Relaxed structures: GeSi2O6

A uniaxial stress strained GeSi2O6 along [001]. Positive strain is tensile. Indices refer to the conventional cell of the ordered crystal (C222). On the hexagonal axes of the simpler crystal in which Si and Ge aren't told apart, [001] is of the type <0001>. The atoms and the rest of the lattice relaxed, so that the only stress is the imposed one.

GeSi2O6 (C222), +1% uniaxial strain along [001], relaxed in PBEsol (Quantum ESPRESSO):
{"group": "C222", "cell": {"a": 5.124, "b": 9.0, "c": 5.723}, "sites": [["Ge", "2b", 0, 0.5, 0], ["O", "4h", 0, 0.2169, 0.5], ["O", "8l", 0.2079, 0.3957, 0.1741], ["Si", "4k", 0.25, 0.25, 0.3362]]}

GeSi2O6 (C222), +2% uniaxial strain along [001], relaxed in PBEsol (Quantum ESPRESSO):
{"group": "C222", "cell": {"a": 5.106, "b": 8.955, "c": 5.78}, "sites": [["Ge", "2b", 0, 0.5, 0], ["O", "4h", 0, 0.2166, 0.5], ["O", "8l", 0.2077, 0.396, 0.1746], ["Si", "4k", 0.25, 0.25, 0.3365]]}

GeSi2O6 (C222), +3% uniaxial strain along [001], relaxed in PBEsol (Quantum ESPRESSO):
{"group": "C222", "cell": {"a": 5.087, "b": 8.909, "c": 5.837}, "sites": [["Ge", "2b", 0, 0.5, 0], ["O", "4h", 0, 0.2164, 0.5], ["O", "8l", 0.2075, 0.3962, 0.1751], ["Si", "4k", 0.25, 0.25, 0.3368]]}

GeSi2O6 (C222), +3% uniaxial strain along [001], other dimensions held, relaxed in PBEsol (Quantum ESPRESSO):
{"group": "C222", "cell": {"a": 5.143, "b": 9.045, "c": 5.837}, "sites": [["Ge", "2b", 0, 0.5, 0], ["O", "4h", 0, 0.2175, 0.5], ["O", "8l", 0.2028, 0.3944, 0.175], ["Si", "4k", 0.25, 0.25, 0.337]]}
